Crystal record: TaNbMo2Ni12 (Pmm2)

The starting structure is that of TaMoNi6 (Pmm2), with half of the Ta replaced by Nb in one ordered arrangement.

Method
The geometry is from LDA (VASP, 450 eV cutoff) under symmetry constraints. Values from the machine-learned potential MACE-MPA-0 follow a separate relaxation.

Computing times, on virtual CPUs of a shared server
Method | k-points | One run
LDA (VASP) | 6×4×7 | 3.7 min on 8 CPUs
MACE-MPA-0 | n/a | under 1 s on 1 CPU
One run is the wall time to compute the 16-atom cell from scratch, at fixed geometry with those k-points, plus any analysis of its bands, orbitals and charges, which differs between methods.

The density of states is a broadened average over interpolated bands, and can be 20% or more from the value at the Fermi level itself. The properties listed below are for a state with no moment on Ni.

Structure
data_TaNbMo2Ni12
_symmetry_space_group_name_H-M 'Pmm2'
_symmetry_Int_Tables_number 25
_cell_length_a 4.962
_cell_length_b 8.314
_cell_length_c 4.408
_cell_angle_alpha 90
_cell_angle_beta 90
_cell_angle_gamma 90
loop_
_atom_site_label
_atom_site_fract_x
_atom_site_fract_y
_atom_site_fract_z
Ni1 0.5 0 0.3305
Ni2 0 0.2501 0.6796
Ni3 0.2541 0.2501 0.1573
Ni4 0.2552 0 0.8385
Ni5 0.5 0.5 0.3325
Ni6 0.2554 0.5 0.8388
Nb1 0 0 0.3449
Mo1 0.5 0.2499 0.6522
Ta1 0 0.5 0.3448

Properties
Formation energy (eV/atom): LDA gives −0.265, MACE-MPA-0 gives −0.213
Volume per atom (Å³): LDA gives 11.36, MACE-MPA-0 gives 12.16
Bulk modulus (GPa): MACE-MPA-0 gives 222
Density of states within 0.4 eV of E_F (states/eV per atom): LDA gives 0.68

It has no band gap in LDA, and the states at the Fermi level are mainly Ni d.

Stability
At 0 K, MACE-MPA-0 finds no imaginary vibration in a supercell of 64 atoms.